Cr3Co3C (Fd-3m)

The starting structure is that of Mo3Ni3C (Fd-3m), with Mo replaced by Cr, and Ni replaced by Co.

VASP relaxed the atoms and the lattice in PBE, with PBE PAW potentials (C, Cr_pv, Co), a 520 eV cutoff, Gaussian smearing of 0.1 eV and 5×5×5 k-points along the computed cell's own vectors. The spins are collinear and spin–orbit coupling is left out, so no moment has an orbital part. An atom's moment is the part within a sphere round it, so the atoms' moments needn't add up to the cell's. In a test, such moments on V to Ni lay typically 0.2 to 0.4 μB from measured ordered moments. In a test, a search of spin orders like the one below ended with antiparallel spins for three in four known antiferromagnets, and with parallel ones for seven in eight ferromagnets.

Computing times, on virtual CPUs of a shared Intel Xeon server
Method | k-points | Work | Runs | Total CPU time
PBE (VASP) | 5×5×5 | 1 cell of 28 atoms, relaxed | 4 | 5.7 h
A total includes any relaxation, mostly from another method's geometry, and further runs for band edges, spin states, other properties or references, whose cells and meshes can differ.

The PBE formation energy is against the pure elements, each relaxed by the same method, and has no fitted corrections. In a test on known compounds, such values lay typically 0.05 eV per atom from measured enthalpies, and over 0.18 in one case of ten.

The crystal is cubic, Fd-3m (No. 227, origin choice 1), with a = 10.498 Å. These and the sites are of the conventional cell, and the computed one has 28 atoms.

Element | Site | Position | Spin moment in PBE (μB)
C | 16d | 0.1250, 0.1250, 0.6250 | −0.01
Cr | 48f | 0, 0, 0.3052 | 0.28
Co | 32e | 0.1644, 0.1644, 0.3356 | 0.78
Co | 16c | 0.1250, 0.1250, 0.1250 | 0.92

Property | Method and value
Net spin moment of the 28-atom cell | PBE gives 13.26 μB
Formation energy | PBE gives 0.084 eV/atom
Volume | PBE gives 10.33 Å³ per atom

In PBE the state given has parallel spins, and no gap or one of under 0.1 eV. Its spins started with sizes of 3 μB on Cr and 2.5 μB on Co. The crystal was first relaxed from a start with parallel spins, and two other patterns of signs were then tried at that geometry. The first state is the one given. The nearest other had antiparallel spins that don't cancel, with a net moment of 3.47 μB for this cell, and lay 13 meV per atom of Co above it. An order that wasn't tried may lie lower. The relaxation kept the symmetry of the atoms and their starting spins. Any distortions of under 0.02 Å were then averaged out.

As the formation energy is positive, the crystal is unstable against its elements in this method.